Relaxed structures from a DFT study of As on Si's site in Si3N4 (P63/m); As relaxed off the site, like an interstitial beside a vacancy

They can include metastable forms, forms that only their symmetry keeps from distorting, and reference structures, such as a clean host or a free molecule. Many lattices were held, and may come from another functional.

A supercell with the defect (1 As, 48 N and 35 Si atoms, charge -1), relaxed in r2SCAN:
84
Lattice="3.8027 -6.5864 5.8111 -7.6053 0 5.8111 -3.8027 -6.5864 -5.8111" pbc="T T T"
N -2.789 -8.773 -2.175
N -6.286 -6.412 -2.152
N -2.383 -4.593 -2.204
N -4.774 -4.453 -0.757
N -1.027 -11.187 -0.74
Si -3.598 -9.249 -0.714
N -5.191 -8.554 -0.727
N -9.001 -6.791 -0.724
N -1.459 -6.783 -0.732
Si -6.189 -5.441 -0.723
Si -1.588 -5.073 -0.733
N -1.378 -1.945 -0.731
As -0.141 -12.025 0.724
N -7.606 -8.782 0.729
N -2.815 -8.742 0.726
N 0.006 -8.697 0.734
Si -6.016 -8.107 0.736
Si -1.335 -7.783 0.727
Si -8.981 -7.74 0.735
N -6.183 -6.383 0.734
N -2.407 -4.589 0.719
Si -3.999 -3.924 0.702
N -3.815 -2.206 0.721
Si -2.232 -1.529 0.719
Si -2.517 -12.042 2.212
Si -5.423 -11.649 2.188
N -1.016 -11.196 2.197
N -3.839 -10.961 2.189
Si -3.599 -9.243 2.17
N -5.194 -8.557 2.19
N -8.997 -6.795 2.194
N -1.47 -6.784 2.182
Si -6.186 -5.439 2.187
Si 1.388 -5.437 2.168
Si -9.104 -5.054 2.192
Si -1.594 -5.077 2.175
N -7.539 -4.375 2.191
N -4.79 -4.426 2.166
N -0.003 -4.391 2.176
Si -7.39 -2.65 2.18
Si 0.208 -2.679 2.181
N -1.374 -1.947 2.175
Si -0.191 -10.534 3.559
N -7.615 -8.799 3.647
N -2.777 -8.774 3.622
N -0.018 -8.817 3.634
Si 1.567 -8.131 3.602
Si -1.379 -7.747 3.608
N -6.187 -6.384 3.639
N 1.304 -6.418 3.599
N -2.43 -4.601 3.63
Si -4.012 -3.911 3.627
N -6.584 -2.163 3.641
N -3.812 -2.202 3.615
Si -2.227 -1.531 3.636
Si -5.182 -1.152 3.634
N -6.211 -11.202 3.662
Si -7.812 -10.518 3.71
Si -6.023 -8.119 3.659
Si -8.987 -7.749 3.655
Si 1.281 -5.462 5.043
Si -5.305 -11.637 5.08
N -3.74 -10.962 5.081
Si -3.586 -9.239 5.082
N -5.16 -8.552 5.087
N -1.422 -6.794 5.075
Si -6.21 -5.428 5.094
Si -1.621 -5.069 5.083
N -7.601 -4.388 5.081
N -4.82 -4.388 5.081
N -0.04 -4.377 5.077
Si -7.4 -2.671 5.086
N -6.087 -11.178 6.542
N -2.773 -8.756 6.537
Si -6.079 -8.127 6.538
Si -1.381 -7.737 6.531
N 1.275 -6.392 6.537
N -6.109 -6.347 6.532
N -2.45 -4.625 6.543
N -6.577 -2.187 6.541
Si -4.031 -3.912 6.56
N -5.159 -8.546 7.99
N -1.418 -6.788 7.991
N -4.813 -4.409 8.033

A supercell with the defect (1 As, 120 N and 89 Si atoms, charge -1), relaxed in r2SCAN:
210
Lattice="0 -13.1728 0 -11.408 -6.5864 0 0 0 -14.5277" pbc="T T T"
N -9.887 -17.761 -13.801
N -11.4 -15.29 -13.801
N -6.574 -15.34 -13.801
Si -9.882 -14.715 -13.801
Si -5.182 -14.322 -13.801
N -2.525 -12.972 -13.801
N -9.912 -12.934 -13.801
As -0.141 -12.017 -13.801
N -6.255 -11.21 -13.801
Si -7.832 -10.49 -13.801
N -10.377 -8.767 -13.801
N -7.602 -8.776 -13.801
N -2.811 -8.742 -13.801
Si -6.011 -8.103 -13.801
Si -1.329 -7.786 -13.801
Si -8.978 -7.735 -13.801
N -6.181 -6.378 -13.801
N -2.404 -4.592 -13.801
Si -3.99 -3.918 -13.801
N -3.809 -2.201 -13.801
Si -2.228 -1.521 -13.801
Si -10.016 -12.019 -12.358
Si -11.198 -9.261 -12.351
Si -3.594 -9.246 -12.36
Si -9.107 -18.218 -12.337
Si -7.39 -15.819 -12.348
N -8.962 -15.135 -12.348
N -5.22 -13.375 -12.343
Si -2.518 -12.039 -12.312
Si -5.424 -11.651 -12.345
N -1.02 -11.187 -12.327
N -11.406 -10.975 -12.343
N -8.629 -10.969 -12.336
N -3.843 -10.961 -12.335
N -5.188 -8.554 -12.344
N -8.993 -6.787 -12.34
N -1.456 -6.786 -12.34
Si -6.185 -5.432 -12.347
Si -1.587 -5.079 -12.347
N -7.54 -4.372 -12.334
N -4.785 -4.428 -12.349
N -1.372 -1.943 -12.349
Si -0.199 -10.525 -10.962
N -10 -17.784 -10.912
N -6.58 -15.343 -10.887
Si -9.825 -14.707 -10.919
Si -5.182 -14.327 -10.89
N -10.002 -12.972 -10.899
N -2.493 -12.998 -10.866
N -6.245 -11.207 -10.885
Si -7.823 -10.49 -10.887
N -10.393 -8.754 -10.895
N -7.605 -8.776 -10.879
N -2.783 -8.78 -10.898
N -0.008 -8.805 -10.893
Si -6.014 -8.105 -10.892
Si -1.379 -7.751 -10.914
Si -8.987 -7.74 -10.891
N -6.185 -6.38 -10.893
N -2.414 -4.6 -10.888
Si -4.002 -3.921 -10.892
N -3.81 -2.208 -10.896
Si -2.225 -1.529 -10.89
N -1.005 -11.021 -9.468
Si -9.197 -18.236 -9.446
Si -7.401 -15.843 -9.446
N -8.986 -15.144 -9.447
N -5.222 -13.38 -9.435
Si -10.029 -12.027 -9.448
Si -2.423 -12.022 -9.44
Si -5.397 -11.656 -9.439
N -11.406 -10.98 -9.437
N -8.631 -10.996 -9.437
N -3.806 -10.98 -9.433
Si -11.199 -9.264 -9.444
Si -3.591 -9.266 -9.447
N -5.177 -8.558 -9.441
N -9.016 -6.79 -9.439
N -1.412 -6.8 -9.446
Si -6.223 -5.43 -9.442
Si -1.588 -5.076 -9.444
N -7.603 -4.391 -9.438
N -4.816 -4.418 -9.441
N -1.375 -1.968 -9.441
N -10.034 -17.791 -7.992
N -6.591 -15.352 -7.988
Si -9.821 -14.699 -7.996
Si -5.19 -14.332 -7.989
N -10 -12.972 -7.99
N -2.393 -12.969 -7.984
N -6.235 -11.204 -7.987
Si -7.82 -10.5 -7.988
Si -0.215 -10.506 -8.006
N -10.392 -8.762 -7.989
N -7.607 -8.783 -7.986
N -2.785 -8.768 -7.99
N -0.004 -8.789 -7.99
Si -6.014 -8.108 -7.99
Si -8.989 -7.742 -7.989
Si -1.382 -7.747 -7.994
N -6.196 -6.383 -7.989
N -2.426 -4.622 -7.989
Si -4.009 -3.916 -7.99
N -3.804 -2.198 -7.989
Si -2.212 -1.519 -7.989
Si -9.202 -18.24 -6.537
Si -7.402 -15.849 -6.537
N -8.986 -15.146 -6.537
N -5.217 -13.382 -6.537
Si -10.028 -12.024 -6.537
Si -2.418 -12.017 -6.537
Si -5.396 -11.657 -6.537
N -8.628 -11 -6.537
N -3.805 -10.981 -6.537
N -1.016 -11 -6.537
Si -11.2 -9.265 -6.537
Si -3.592 -9.265 -6.537
N -5.177 -8.558 -6.537
N -9.018 -6.793 -6.537
N -1.411 -6.799 -6.537
Si -6.226 -5.432 -6.537
Si -1.591 -5.075 -6.537
N -7.608 -4.394 -6.537
N -4.82 -4.415 -6.537
N -0.001 -4.395 -6.537
N -1.376 -1.974 -6.537
N -10.034 -17.791 -5.082
N -6.591 -15.352 -5.086
Si -9.821 -14.699 -5.079
Si -5.19 -14.332 -5.085
N -10 -12.972 -5.084
N -2.393 -12.969 -5.09
N -6.235 -11.204 -5.087
Si -7.82 -10.5 -5.086
Si -0.215 -10.506 -5.068
N -10.392 -8.762 -5.085
N -7.607 -8.783 -5.088
N -2.785 -8.768 -5.084
N -0.004 -8.789 -5.084
Si -6.014 -8.108 -5.084
Si -8.989 -7.742 -5.085
Si -1.382 -7.747 -5.08
N -6.196 -6.383 -5.085
N -2.426 -4.622 -5.085
Si -4.009 -3.916 -5.084
N -3.804 -2.198 -5.085
Si -2.212 -1.519 -5.085
Si -9.197 -18.236 -3.628
Si -7.401 -15.843 -3.629
N -8.986 -15.144 -3.627
N -5.222 -13.38 -3.639
Si -10.029 -12.027 -3.626
Si -2.423 -12.022 -3.634
Si -5.397 -11.656 -3.635
N -11.406 -10.98 -3.637
N -8.631 -10.996 -3.637
N -3.806 -10.98 -3.642
N -1.005 -11.022 -3.606
Si -11.199 -9.264 -3.63
Si -3.591 -9.266 -3.628
N -5.177 -8.558 -3.634
N -9.016 -6.79 -3.635
N -1.412 -6.8 -3.628
Si -6.223 -5.43 -3.633
Si -1.588 -5.076 -3.63
N -7.603 -4.391 -3.636
N -4.816 -4.418 -3.634
N -1.375 -1.968 -3.633
N -10 -17.784 -2.162
N -6.58 -15.343 -2.187
Si -9.825 -14.707 -2.155
Si -5.182 -14.327 -2.184
N -10.002 -12.972 -2.175
N -2.493 -12.998 -2.208
N -6.245 -11.207 -2.189
Si -7.823 -10.49 -2.187
N -10.393 -8.755 -2.179
N -7.606 -8.776 -2.195
N -2.783 -8.78 -2.176
N -0.008 -8.805 -2.182
Si -6.014 -8.105 -2.182
Si -1.38 -7.751 -2.161
Si -8.987 -7.74 -2.183
N -6.185 -6.38 -2.182
N -2.414 -4.6 -2.187
Si -4.002 -3.921 -2.182
N -3.81 -2.208 -2.179
Si -2.225 -1.529 -2.185
Si -0.199 -10.525 -2.112
Si -2.518 -12.039 -0.762
Si -9.107 -18.218 -0.737
Si -7.39 -15.819 -0.726
N -8.962 -15.135 -0.726
N -5.22 -13.375 -0.731
Si -10.016 -12.019 -0.717
Si -5.424 -11.651 -0.729
N -1.02 -11.187 -0.747
N -11.406 -10.975 -0.731
N -8.629 -10.969 -0.738
N -3.843 -10.961 -0.739
Si -11.198 -9.261 -0.723
Si -3.594 -9.246 -0.714
N -5.188 -8.554 -0.73
N -8.993 -6.787 -0.734
N -1.456 -6.786 -0.734
Si -6.185 -5.432 -0.727
Si -1.588 -5.079 -0.728
N -7.54 -4.372 -0.74
N -4.785 -4.428 -0.725
N -1.372 -1.943 -0.725

A supercell with the defect (1 As, 48 N and 35 Si atoms, charge -1), relaxed in HSE06:
84
Lattice="3.7991 -6.5802 5.8041 -7.5982 0 5.8041 -3.7991 -6.5802 -5.8041" pbc="T T T"
N -2.786 -8.765 -2.172
N -2.382 -4.589 -2.2
N -6.282 -6.41 -2.148
N -4.771 -4.452 -0.756
N -1.023 -11.186 -0.738
Si -3.594 -9.241 -0.712
N -5.186 -8.549 -0.725
N -8.994 -6.785 -0.723
N -1.457 -6.776 -0.731
Si -6.185 -5.439 -0.722
Si -1.587 -5.068 -0.732
N -1.375 -1.946 -0.73
As -0.144 -12.015 0.723
N -7.601 -8.775 0.729
N -2.813 -8.732 0.726
N 0.006 -8.687 0.734
Si -6.011 -8.104 0.735
Si -1.333 -7.774 0.727
Si -8.974 -7.733 0.734
N -6.178 -6.38 0.733
N -2.406 -4.585 0.719
Si -3.998 -3.921 0.701
N -3.81 -2.205 0.721
Si -2.228 -1.531 0.719
Si -2.515 -12.035 2.21
Si -5.417 -11.637 2.186
N -1.012 -11.195 2.194
N -3.834 -10.951 2.187
Si -3.595 -9.234 2.168
N -5.189 -8.552 2.188
N -8.99 -6.79 2.192
N -1.468 -6.776 2.179
Si -6.182 -5.437 2.185
Si 1.385 -5.434 2.166
Si -1.593 -5.071 2.173
Si -9.097 -5.05 2.19
N -7.533 -4.373 2.188
N -4.787 -4.425 2.164
N -0.002 -4.388 2.174
Si 0.21 -2.678 2.179
Si -7.381 -2.65 2.177
N -1.372 -1.948 2.173
Si -0.193 -10.527 3.555
N -7.608 -8.794 3.644
N -2.773 -8.765 3.618
N -0.019 -8.812 3.63
Si 1.566 -8.129 3.597
Si -1.375 -7.739 3.604
N -6.183 -6.381 3.635
N 1.301 -6.416 3.595
N -2.429 -4.597 3.626
Si -4.011 -3.909 3.623
N -6.577 -2.162 3.636
N -3.809 -2.202 3.611
Si -2.225 -1.534 3.632
Si -5.176 -1.151 3.63
N -6.206 -11.192 3.657
Si -7.806 -10.511 3.706
Si -6.018 -8.115 3.656
Si -8.977 -7.742 3.652
Si 1.279 -5.462 5.037
Si -5.301 -11.626 5.075
N -3.737 -10.953 5.076
Si -3.581 -9.231 5.076
N -5.154 -8.546 5.082
N -1.418 -6.787 5.069
Si -6.206 -5.426 5.088
Si -1.619 -5.063 5.077
N -7.594 -4.385 5.075
N -4.817 -4.386 5.075
N -0.038 -4.374 5.072
Si -7.391 -2.67 5.08
N -6.087 -11.174 6.534
N -2.769 -8.748 6.529
Si -6.072 -8.12 6.53
Si -1.376 -7.729 6.524
N 1.275 -6.389 6.53
N -6.103 -6.343 6.525
N -2.449 -4.621 6.535
N -6.57 -2.186 6.533
Si -4.03 -3.909 6.553
N -5.153 -8.54 7.98
N -1.415 -6.781 7.981
N -4.81 -4.407 8.025

A supercell with the defect (1 As, 48 N and 35 Si atoms, charge -1), relaxed in PBEsol:
84
Lattice="3.8129 -6.6042 5.8211 -7.6259 0 5.8211 -3.8129 -6.6042 -5.8211" pbc="T T T"
N -2.785 -8.796 -2.177
N -6.315 -6.443 -2.153
N -2.394 -4.595 -2.206
N -4.795 -4.471 -0.758
N -1.037 -11.227 -0.741
Si -3.598 -9.276 -0.714
N -5.2 -8.587 -0.727
N -9.03 -6.797 -0.725
N -1.456 -6.794 -0.729
Si -6.213 -5.466 -0.724
Si -1.595 -5.077 -0.734
N -1.371 -1.956 -0.733
As -0.147 -12.081 0.725
N -7.63 -8.806 0.73
N -2.816 -8.759 0.728
N 0.002 -8.747 0.737
Si -6.03 -8.142 0.738
Si -9.001 -7.75 0.737
Si -1.329 -7.801 0.729
N -6.206 -6.412 0.736
N -2.419 -4.591 0.721
Si -4.022 -3.933 0.703
N -3.823 -2.212 0.724
Si -2.23 -1.546 0.721
Si -2.531 -12.084 2.219
Si -5.441 -11.667 2.192
N -1.024 -11.237 2.202
N -3.848 -10.989 2.192
Si -3.598 -9.268 2.175
N -5.203 -8.59 2.195
N -9.025 -6.803 2.199
N -1.468 -6.795 2.182
Si -6.21 -5.465 2.192
Si 1.383 -5.463 2.171
Si -9.134 -5.055 2.195
Si -1.602 -5.081 2.178
N -7.558 -4.387 2.195
N -4.812 -4.443 2.169
N -0.002 -4.404 2.18
Si -7.397 -2.66 2.183
Si 0.221 -2.69 2.186
N -1.368 -1.958 2.18
Si -0.203 -10.565 3.565
N -2.772 -8.794 3.628
N -0.018 -8.844 3.645
Si 1.576 -8.168 3.608
Si -1.371 -7.759 3.614
N -6.21 -6.414 3.645
N 1.297 -6.45 3.604
N -2.443 -4.605 3.635
Si -4.036 -3.922 3.633
N -6.591 -2.167 3.646
N -3.824 -2.21 3.621
Si -2.23 -1.549 3.642
Si -5.188 -1.145 3.64
N -6.234 -11.221 3.668
Si -7.846 -10.547 3.718
N -7.637 -8.825 3.651
Si -6.037 -8.154 3.667
Si -9.004 -7.762 3.663
Si -5.326 -11.654 5.091
N -3.748 -10.991 5.09
Si -3.583 -9.265 5.091
N -5.168 -8.585 5.098
N -1.419 -6.801 5.084
Si -6.236 -5.455 5.103
Si 1.277 -5.488 5.05
Si -1.629 -5.071 5.092
N -7.621 -4.4 5.09
N -4.845 -4.404 5.09
N -0.039 -4.389 5.087
Si -7.407 -2.681 5.094
N -2.768 -8.777 6.548
Si -6.096 -8.166 6.549
Si -1.374 -7.747 6.543
N -6.131 -6.381 6.543
N 1.284 -6.42 6.549
N -6.113 -11.193 6.554
N -2.465 -4.629 6.554
Si -4.057 -3.921 6.572
N -6.586 -2.191 6.553
N -5.166 -8.578 8.002
N -1.416 -6.794 8.004
N -4.837 -4.425 8.048
